Crystal record: AgCu4NiSn2 (Pm)

The starting structure is that of Cu3Sn (Pmmn), with 1/6 of the Cu replaced by Ni and 1/6 of the Cu replaced by Ag in one ordered arrangement.

How was it computed?
Structure relaxed by r2SCAN in the program VASP. Relaxed separately: PBEsol (VASP) and the machine-learned potential MACE-MPA-0.

Computing times, on virtual CPUs of a shared Intel Xeon server
Method | k-points | One run
r2SCAN (VASP) | 9×9×7 | not given
r2SCAN (GPAW) | 9×9×7 | 5.8 min on 8 CPUs
PBEsol (VASP) | 9×9×7 | not given
MACE-MPA-0 | n/a | under 1 s on 1 CPU
One run is the wall time to compute the 8-atom cell from scratch, at fixed geometry with those k-points, plus any analysis of its bands, orbitals and charges, which differs between methods.

The properties listed below are for a state with no moment on Ni. The density of states is a broadened average over interpolated bands, and can be 20% or more from the value at the Fermi level itself. The k-mesh alone can make changes of about 3% in the density of states, so its trend here is hardly resolved.

Where are the atoms?
{"space_group": "Pm (No. 6)", "abc_angstrom": [4.831, 4.354, 5.54], "angles": [90, 90.79, 90], "sites": [["Ni", "1b", 0.1518, 0.5, 0.2544], ["Cu", "1b", 0.6934, 0.5, 0.9991], ["Cu", "1a", 0.8495, 0, 0.2466], ["Cu", "1b", 0.1808, 0.5, 0.7512], ["Cu", "1a", 0.3049, 0, 0.5055], ["Ag", "1a", 0.8366, 0, 0.7477], ["Sn", "1b", 0.649, 0.5, 0.4729], ["Sn", "1a", 0.3339, 0, 0.0226]]}

What does the calculation predict?
Method | Formation energy (eV/atom) | Volume per atom (Å³) | Bulk modulus (GPa) | Density of states at E_F (states/eV per atom)
r2SCAN | 0.044 | 14.56 | n/a | 0.33
PBEsol | −0.024 | 14.30 | n/a | 0.34
MACE-MPA-0 | 0.011 | 14.95 | 107 | n/a

It has no band gap in r2SCAN.

What is known of its stability?
At 0 K, MACE-MPA-0 finds no imaginary vibration in a supercell of 64 atoms. In r2SCAN it is unstable against its elements.